Relaxed structures: ScNiCu

Films of ScNiCu with (100) faces were cut to different thicknesses. Each has the bulk's composition, and bare surfaces. Indices refer to the conventional cell of the ordered crystal (Cmcm). The in-plane lattice was held at the bulk's, and all atoms relaxed.

ScNiCu (Cmcm), relaxed in PBEsol:
{"group": "Cmcm", "cell": {"a": 3.943, "b": 8.704, "c": 4.975}, "sites": [["Cu", "4a", 0, 0, 0], ["Ni", "4c", 0, 0.4107, 0.25], ["Sc", "4c", 0, 0.2939, 0.75]]}

ScNiCu (Cmcm), relaxed in r2SCAN+rVV10:
{"group": "Cmcm", "cell": {"a": 3.925, "b": 8.721, "c": 5.035}, "sites": [["Cu", "4a", 0, 0, 0], ["Ni", "4c", 0, 0.4115, 0.25], ["Sc", "4c", 0, 0.2936, 0.75]]}

The (100) surface of ScNiCu (Cmcm), 3.9 Å film, relaxed in r2SCAN:
12
Lattice="8.755 0 0 0 5.0557 0 0 0 14.9721" pbc="T T F"
Sc 7.066 1.264 6.516
Sc 1.689 3.792 6.516
Cu 4.378 0 6.608
Ni 1.03 1.264 6.602
Cu 4.378 2.528 6.608
Ni 7.725 3.792 6.602
Cu 0 0 8.364
Ni 5.407 1.264 8.37
Cu 0 2.528 8.364
Ni 3.348 3.792 8.37
Sc 2.688 1.264 8.457
Sc 6.067 3.792 8.457

The (100) surface of ScNiCu (Cmcm), 3.9 Å film, relaxed in PBEsol:
12
Lattice="8.7042 0 0 0 4.9741 0 0 0 14.9721" pbc="T T F"
Sc 7.006 1.244 6.519
Sc 1.698 3.731 6.519
Cu 4.352 0 6.607
Ni 1.006 1.244 6.581
Cu 4.352 2.487 6.607
Ni 7.698 3.731 6.581
Cu 0 0 8.365
Ni 5.358 1.244 8.391
Cu 0 2.487 8.365
Ni 3.346 3.731 8.391
Sc 2.654 1.244 8.453
Sc 6.05 3.731 8.453

The (100) surface of ScNiCu (Cmcm), 3.9 Å film, relaxed in r2SCAN+rVV10:
12
Lattice="8.7214 0 0 0 5.035 0 0 0 14.9721" pbc="T T F"
Sc 7.036 1.259 6.506
Sc 1.685 3.776 6.506
Cu 4.361 0 6.615
Ni 1.032 1.259 6.596
Cu 4.361 2.518 6.615
Ni 7.69 3.776 6.596
Cu 0 0 8.357
Ni 5.392 1.259 8.376
Cu 0 2.518 8.357
Ni 3.329 3.776 8.376
Sc 2.676 1.259 8.466
Sc 6.046 3.776 8.466

The (100) surface of ScNiCu (Cmcm), 5.9 Å film, relaxed in r2SCAN:
18
Lattice="8.755 0 0 0 5.0557 0 0 0 16.9441" pbc="T T F"
Sc 7.042 1.264 6.499
Sc 1.713 3.792 6.499
Cu 4.378 0 6.626
Ni 0.821 1.264 6.569
Cu 4.378 2.528 6.626
Ni 7.934 3.792 6.569
Cu 0 0 8.472
Sc 2.613 1.264 8.472
Ni 5.367 1.264 8.472
Cu 0 2.528 8.472
Ni 3.388 3.792 8.472
Sc 6.142 3.792 8.472
Cu 4.378 0 10.318
Cu 4.378 2.528 10.318
Ni 0.821 1.264 10.375
Sc 7.042 1.264 10.445
Sc 1.713 3.792 10.445
Ni 7.934 3.792 10.375

The (100) surface of ScNiCu (Cmcm), 5.9 Å film, relaxed in PBEsol:
18
Lattice="8.7042 0 0 0 4.9741 0 0 0 16.9441" pbc="T T F"
Sc 6.998 1.244 6.495
Sc 1.706 3.731 6.495
Cu 4.352 0 6.618
Ni 0.827 1.244 6.561
Cu 4.352 2.487 6.618
Ni 7.877 3.731 6.561
Cu 0 0 8.472
Sc 2.604 1.244 8.472
Ni 5.344 1.244 8.472
Cu 0 2.487 8.472
Ni 3.36 3.731 8.472
Sc 6.1 3.731 8.472
Cu 4.352 0 10.326
Cu 4.352 2.487 10.326
Ni 0.827 1.244 10.383
Sc 6.998 1.244 10.449
Sc 1.706 3.731 10.449
Ni 7.877 3.731 10.383

The (100) surface of ScNiCu (Cmcm), 5.9 Å film, relaxed in r2SCAN+rVV10:
18
Lattice="8.7214 0 0 0 5.035 0 0 0 16.9441" pbc="T T F"
Sc 7.014 1.259 6.491
Sc 1.708 3.776 6.491
Cu 4.361 0 6.627
Ni 0.822 1.259 6.57
Cu 4.361 2.518 6.627
Ni 7.899 3.776 6.57
Cu 0 0 8.472
Sc 2.606 1.259 8.472
Ni 5.349 1.259 8.472
Cu 0 2.518 8.472
Ni 3.372 3.776 8.472
Sc 6.116 3.776 8.472
Cu 4.361 0 10.317
Cu 4.361 2.518 10.317
Ni 0.822 1.259 10.374
Ni 7.899 3.776 10.374
Sc 7.014 1.259 10.453
Sc 1.708 3.776 10.453

The (100) surface of ScNiCu (Cmcm), 7.9 Å film, relaxed in r2SCAN:
24
Lattice="8.755 0 0 0 5.0557 0 0 0 18.9162" pbc="T T F"
Sc 7.022 1.264 6.526
Sc 1.733 3.792 6.526
Cu 4.378 0 6.578
Ni 0.788 1.264 6.605
Cu 4.378 2.528 6.578
Ni 7.967 3.792 6.605
Ni 5.265 1.264 8.449
Ni 3.49 3.792 8.449
Cu 0 0 8.51
Sc 2.618 1.264 8.467
Cu 0 2.528 8.51
Sc 6.137 3.792 8.467
Cu 4.378 0 10.406
Sc 6.996 1.264 10.449
Cu 4.378 2.528 10.406
Sc 1.759 3.792 10.449
Ni 0.887 1.264 10.467
Ni 7.868 3.792 10.467
Cu 0 0 12.339
Ni 5.165 1.264 12.311
Cu 0 2.528 12.339
Ni 3.59 3.792 12.311
Sc 2.645 1.264 12.39
Sc 6.11 3.792 12.39

The (100) surface of ScNiCu (Cmcm), 7.9 Å film, relaxed in PBEsol:
24
Lattice="8.7042 0 0 0 4.9741 0 0 0 18.9162" pbc="T T F"
Sc 6.976 1.244 6.519
Sc 1.728 3.731 6.519
Cu 4.352 0 6.573
Ni 0.793 1.244 6.59
Cu 4.352 2.487 6.573
Ni 7.911 3.731 6.59
Cu 0 0 8.502
Sc 2.607 1.244 8.463
Ni 5.243 1.244 8.456
Cu 0 2.487 8.502
Ni 3.461 3.731 8.456
Sc 6.097 3.731 8.463
Cu 4.352 0 10.414
Cu 4.352 2.487 10.414
Ni 0.891 1.244 10.46
Sc 6.959 1.244 10.453
Sc 1.745 3.731 10.453
Ni 7.813 3.731 10.46
Cu 0 0 12.344
Ni 5.145 1.244 12.326
Cu 0 2.487 12.344
Ni 3.559 3.731 12.326
Sc 2.624 1.244 12.397
Sc 6.08 3.731 12.397

The (100) surface of ScNiCu (Cmcm), 7.9 Å film, relaxed in r2SCAN+rVV10:
24
Lattice="8.7214 0 0 0 5.035 0 0 0 18.9162" pbc="T T F"
Sc 6.993 1.259 6.52
Sc 1.729 3.776 6.52
Cu 4.361 0 6.582
Ni 0.789 1.259 6.606
Cu 4.361 2.518 6.582
Ni 7.933 3.776 6.606
Cu 0 0 8.509
Sc 2.61 1.259 8.469
Ni 5.246 1.259 8.454
Cu 0 2.518 8.509
Ni 3.476 3.776 8.454
Sc 6.112 3.776 8.469
Cu 4.361 0 10.408
Sc 6.97 1.259 10.447
Cu 4.361 2.518 10.408
Sc 1.751 3.776 10.447
Ni 0.885 1.259 10.462
Ni 7.837 3.776 10.462
Cu 0 0 12.335
Ni 5.149 1.259 12.31
Cu 0 2.518 12.335
Ni 3.572 3.776 12.31
Sc 2.632 1.259 12.396
Sc 6.09 3.776 12.396
